Crystal record: CaBeAsH (P3m1)

This crystal was derived from SrBeAsH (P3m1) by replacing Sr by Ca.

VASP relaxed the cell in r2SCAN, with PBE PAW potentials (H, Be, Ca_sv, As), a 520 eV cutoff, Gaussian smearing of 0.02 eV. A copy was also relaxed with the hybrid HSE06 (VASP).

Computing times, on virtual CPUs of a shared Intel Xeon server
Method | k-points | One run
r2SCAN (VASP) | 9×9×7 | not given
GLLB-SC (GPAW) | 9×9×7 | 36 s on 2 CPUs
DSH (VASP) | 5×5×4 | not given
HSE06 (VASP) | 5×5×4 | not given
RPA@r2SCAN (VASP) | n/a | not given
One run is the wall time to compute the 4-atom cell from scratch, at fixed geometry with those k-points, plus any analysis of its bands, orbitals and charges, which differs between methods. One run of DSH (VASP) leaves out the run for its permittivity. Semilocal runs correct the energies, forces and stresses of HSE06 (VASP) for a coarse k-mesh, and a single run's time leaves them out. The RPA's time for a cell covers about twenty starts of its program, on the primitive cell and several k-meshes, which count as one run.

A mobility here is the drift mobility that phonons alone allow, with no impurities, defects or alloy disorder; a Hall mobility can be 0.6 to 2 times that. It is from the Boltzmann equation at the r2SCAN geometry, with bands fitted to a separate HSE06 run and spin–orbit coupling added. The phonons and couplings are PBEsol's, as the program for them takes no meta-GGA. The phonons are adjusted to match the speeds of sound and zone-centre vibrations of r2SCAN (VASP), and PBEsol's permittivity is lowered by a rule tuned to measured ones. In tests with r2SCAN the mobility was 0.7 to 1.2 times the highest measured one for the purest crystals (Si, Ge, GaAs and InP). Across 33 crystals this ratio was typically 1.3, as it was with PBEsol, and between 0.8 and 5 in four cases out of five. A change of under about 10% can be numerical. The HSE06 k-mesh is coarse, which can put its gap about 0.05 eV off.

Method | Band gap (eV) | Formation energy (eV/atom) | Volume per atom (Å³) | Electron mobility at 300 K (mean over directions), in cm²/(V s)
r2SCAN | 1.64 | −0.857 | 14.62 | 77.9
HSE06 | 1.96 | −0.817 | 14.55 | n/a

In r2SCAN the gap is indirect; the valence edge is mainly As p and H s; the conduction edge is mainly Ca d and Be p. GLLB-SC in the program GPAW disagrees on the band gap, giving 2.65 eV. PBEsol+D3(BJ) in the program GPAW disagrees on the band gap, giving 1.02 eV.

At 0 K, r2SCAN finds no imaginary vibration at the zone centre. The RPA's numerical error is about 5 meV per atom in a crystal with a clear gap and 15 in one without, or at times three times that, so it doesn't resolve smaller differences. In RPA@r2SCAN (VASP), at the r2SCAN geometry, this crystal's formation energy from the elements is −0.821 eV/atom.

{"space_group": "P3m1 (No. 156)", "abc_angstrom": [3.876, 3.876, 4.495], "angles": [90, 90, 120], "sites": [["H", "1b", 0.3333, 0.6667, 0.1058], ["Be", "1b", 0.3333, 0.6667, 0.4315], ["As", "1c", 0.6667, 0.3333, 0.5455], ["Ca", "1a", 0, 0, 0.0053]]}